Trigonal Cs4SeSO6 from first principles

This crystal was modelled from Cs2TeO3 (P321) by replacing Te by S, then replacing 50% of the S by Se in an ordered pattern.

How was it computed?
The geometry is from HSE06 (VASP, 520 eV cutoff) under symmetry constraints. Values from r2SCAN (VASP) and the machine-learned potential SevenNet-l3i5 follow a separate relaxation.

Computing times, on virtual CPUs of a shared AMD EPYC server
Method | k-points | One run
HSE06 (VASP) | 3×3×2 | 4.5 min on 12 CPUs
r2SCAN (VASP) | 5×5×4 | 3.8 min on 4 CPUs
r2SCAN-L (VASP) | 5×5×4 | 4.9 min on 2 CPUs
r2SCAN+D3(BJ) (VASP) | 5×5×4 | 5.7 min on 2 CPUs
Hartree-Fock (VASP) | 3×3×2 | 7 min on 16 CPUs
HSE06+BSE (VASP) | 5×5×3 | 29 min on 16 CPUs
SevenNet-l3i5 | n/a | under 1 s on 1 CPU
One run is the wall time to compute the 12-atom cell from scratch, at fixed geometry with those k-points, plus any analysis of its bands, orbitals and charges, which differs between methods. Semilocal runs correct the energies, forces and stresses of HSE06 (VASP) for a coarse k-mesh, and a single run's time leaves them out. The time of a method with +BSE in its name includes its semilocal bands and screening, but not the run whose gap it borrows.

The formation energy's elemental references include the S8 molecule. The HSE06 k-mesh is coarse, which can put its gap about 0.05 eV off.

Where are the atoms?
The crystal is trigonal (P3m1). Its primitive cell in POSCAR format:
Cs4SeSO6
1.0
6.5748 0 0
-3.2874 5.694 0
0 0 7.9552
O Se S Cs
6 1 1 4
Direct
0.1988 0.3976 0.7735
0.6024 0.8012 0.7735
0.1988 0.8012 0.7735
0.4212 0.2106 0.2314
0.7894 0.5788 0.2314
0.7894 0.2106 0.2314
0.3333 0.6667 0.6839
0.6667 0.3333 0.3064
0 0 0.0065
0 0 0.5
0.3333 0.6667 0.162
0.6667 0.3333 0.8263

What does the calculation predict?
Property | HSE06 | r2SCAN | SevenNet-l3i5
Band gap (eV) | 5.16 | 4.31 | n/a
Formation energy (eV/atom) | −1.635 | −1.749 | −1.576
Volume per atom (Å³) | 24.82 | 24.36 | 25.19
Bulk modulus (GPa) | n/a | n/a | 18
Harmonic-mean electron mass (m_e) | 1.285 | 1.487 | n/a

Hartree-Fock typically makes a semiconductor's gap 5.9 eV too wide. Hartree-Fock in the program VASP disagrees on the band gap, giving 12.15 eV. Excitons were added by the Bethe-Salpeter equation (HSE06+BSE, in VASP), on PBEsol bands moved rigidly to the gap of HSE06. In tests, such excitons' binding energies lay up to 35% above those of published calculations. The ions are held still. In a polar crystal their screening weakens the real binding, at times severalfold if it is well under 1 eV. The equation's k-mesh and limited bands can put its refractive index 5% off, or 10% near the absorption edge. HSE06's gap is often 1 to 3 eV too narrow in a wide-gap crystal, and about 1 eV in a thin film, which puts the excitons too low by as much, and an index up to 15% too high. In HSE06+BSE, the lowest direct exciton's binding energy is 1.29 eV, the lowest bright exciton's energy is 3.92 eV and the mean refractive index at 589 nm is 1.77. The binding energy counts from the smallest direct gap, and that exciton is bright.

What is known of its stability?
At 0 K, SevenNet-l3i5 finds no imaginary vibration in a supercell of 48 atoms.